Crystal record: HfPtNi2Si4 (Pm)

HfPtNi2Si4 was built from ZrPtNi2Si4 (Pm; itself made from PtSi by substitution) by replacing Zr by Hf.

Method
PBEsol: plane-wave DFT (VASP), gave the structure
SevenNet-l3i5: machine-learned potential, relaxed for itself

Computing times, on virtual CPUs of a shared server
Method | k-points | One run
PBEsol (VASP) | 6×11×8 | 4.1 min on 2 CPUs
TPSS (VASP) | 6×11×8 | 5 min on 8 CPUs
SevenNet-l3i5 | n/a | under 1 s on 1 CPU
One run is the wall time to compute the 8-atom cell from scratch, at fixed geometry with those k-points, plus any analysis of its bands, orbitals and charges, which differs between methods.

A machine-learned potential finds that this structure, once disturbed, distorts and gains at least 29 meV per atom. The density of states is a broadened average over interpolated bands, and can be 20% or more from the value at the Fermi level itself. The properties listed below are for a state with no moment on Ni.

Structure
Monoclinic, Pm (No. 6), with a = 4.997 Å, b = 3.518 Å, c = 6.335 Å, β = 94.3°
Si 1a (0.827, 0, 0.765), 1b (0.201, 1/2, 0.258), 1a (0.609, 0, 0.149), 1b (0.391, 1/2, 0.825)
Ni 1a (0.192, 0, 0.992), 1b (0.834, 1/2, 0.994)
Hf 1b (0.722, 1/2, 0.462)
Pt 1a (0.223, 0, 0.556)

Properties
Property | Method and value
Formation energy (eV/atom) | PBEsol gives −0.515, SevenNet-l3i5 gives −0.537
Volume per atom (Å³) | PBEsol gives 13.88, SevenNet-l3i5 gives 14.28
Bulk modulus (GPa) | SevenNet-l3i5 gives 155
Density of states at E_F (states/eV per atom) | PBEsol gives 0.37

It has no band gap in PBEsol.

Stability
At 0 K, SevenNet-l3i5 finds it unstable, with imaginary vibration in a supercell of 32 atoms (down to 55i cm⁻¹).